Relaxed structures: InAlO3

In InAlO3, one In atom in 8 was replaced by Zn, Mo or Pb. All runs used one cell of 40 atoms, in which the atoms and the lattice relaxed.

Zn substituting for In in InAlO3 (R32), 1 in 8, spin-polarized, relaxed in PBEsol (VASP):
{"group": "R3", "cell": {"a": 10.34, "c": 13.565}, "sites": [["Al", "3a", 0, 0, 0.1037], ["Al", "3a", 0, 0, 0.8966], ["Al", "9b", 0.1662, 0.3351, 0.4361], ["Al", "9b", 0.1681, 0.3382, 0.2301], ["In", "3a", 0, 0, 0.402], ["In", "9b", 0.003, 0.5032, 0.3903], ["In", "9b", 0.1672, 0.8316, 0.9402], ["O", "9b", 0.0005, 0.8647, 0.9999], ["O", "9b", 0.0009, 0.6698, 0.4997], ["O", "9b", 0.0019, 0.1724, 0.4997], ["O", "9b", 0.0024, 0.1676, 0.1663], ["O", "9b", 0.0307, 0.3336, 0.3331], ["O", "9b", 0.0335, 0.8345, 0.334], ["O", "9b", 0.1658, 0.0011, 0.8334], ["O", "9b", 0.1734, 0.6996, 0.3314], ["Zn", "3a", 0, 0, 0.6149]]}

Mo substituting for In in InAlO3 (R32), 1 in 8, spin-polarized, relaxed in PBEsol (VASP):
{"group": "R3", "cell": {"a": 10.367, "c": 13.567}, "sites": [["Al", "3a", 0, 0, 0.1036], ["Al", "3a", 0, 0, 0.8967], ["Al", "9b", 0.1666, 0.334, 0.2309], ["Al", "9b", 0.1672, 0.3352, 0.437], ["In", "3a", 0, 0, 0.39], ["In", "9b", 0.0008, 0.5003, 0.6071], ["In", "9b", 0.0029, 0.502, 0.3908], ["Mo", "3a", 0, 0, 0.5957], ["O", "9b", 0.0008, 0.669, 0.5001], ["O", "9b", 0.0018, 0.3662, 0.0016], ["O", "9b", 0.0023, 0.1668, 0.1675], ["O", "9b", 0.0027, 0.1721, 0.5027], ["O", "9b", 0.0317, 0.8311, 0.3348], ["O", "9b", 0.1357, 0.1347, 0.0004], ["O", "9b", 0.1663, 0.0018, 0.8339], ["O", "9b", 0.1738, 0.6982, 0.3312]]}

Pb substituting for In in InAlO3 (R32), 1 in 8, spin-polarized, relaxed in PBEsol (VASP):
{"group": "R3", "cell": {"a": 10.455, "c": 13.627}, "sites": [["Al", "3a", 0, 0, 0.1023], ["Al", "3a", 0, 0, 0.896], ["Al", "9b", 0.0018, 0.5017, 0.1033], ["Al", "9b", 0.0041, 0.5016, 0.8959], ["In", "3a", 0, 0, 0.398], ["In", "9b", 0.1664, 0.8317, 0.9424], ["In", "9b", 0.1671, 0.3376, 0.727], ["O", "9b", 0.001, 0.1648, 0.1659], ["O", "9b", 0.0014, 0.8664, 0.999], ["O", "9b", 0.0027, 0.669, 0.1668], ["O", "9b", 0.0313, 0.8378, 0.3329], ["O", "9b", 0.0325, 0.3348, 0.3314], ["O", "9b", 0.152, 0.6984, 0.3345], ["O", "9b", 0.1605, 0.4913, 0.1644], ["O", "9b", 0.1657, 0.0022, 0.8311], ["Pb", "3a", 0, 0, 0.6206]]}
